Crystal record: Mg2ZnCd2O5 (Cm)

This crystal was modelled from Mg2Zn3O5 (Cm; itself made from ZnO by substitution) by replacing 66.7% of the Zn by Cd in an ordered pattern.

The geometry is from PBEsol (VASP, 520 eV cutoff) under symmetry constraints. Values from the machine-learned potential MACE-MPA-0 follow a separate relaxation.

Computing times, on virtual CPUs of a shared server
Method | k-points | One run
PBEsol (VASP) | 8×8×8 | 3.3 min on 6 CPUs
MACE-MPA-0 | n/a | under 1 s on 1 CPU
One run is the wall time to compute the 10-atom cell from scratch, at fixed geometry with those k-points, plus any analysis of its bands, orbitals and charges, which differs between methods.

Band gap (eV): PBEsol gives 0.82
Formation energy (eV/atom): PBEsol gives −1.769, MACE-MPA-0 gives −1.859
Volume per atom (Å³): PBEsol gives 13.42, MACE-MPA-0 gives 13.96
Bulk modulus (GPa): MACE-MPA-0 gives 100
Harmonic-mean electron mass (m_e): PBEsol gives 0.186

In PBEsol the gap is direct; the valence edge is mainly O p.

At 0 K, MACE-MPA-0 finds no imaginary vibration in a supercell of 80 atoms. Its PBEsol energy of mixing from Mg2Zn3O5 and Mg2Cd3O5 in the Cm structure is +3 meV/atom.

The crystal is monoclinic, Cm (No. 8), with a = 11.228 Å, b = 3.344 Å, c = 8.265 Å, β = 120.1°. Its sites are O 2a (0.0004, 0, 0.720), 2a (0.2278, 0, 0.590), 2a (0.3858, 0, 0.342), 2a (0.6090, 0, 0.154), 2a (0.7839, 0, 0.952); Mg 2a (0.4050, 0, 0.594), 2a (0.7978, 0, 0.200); Cd 2a (0.9884, 0, 0.978), 2a (0.6023, 0, 0.413); Zn 2a (0.1997, 0, 0.807). Mg has 4 O at 1.96 to 1.99 Å; Zn has 4 O at 1.98 to 2.00 Å; Cd has 4 O at 2.18 to 2.20 Å.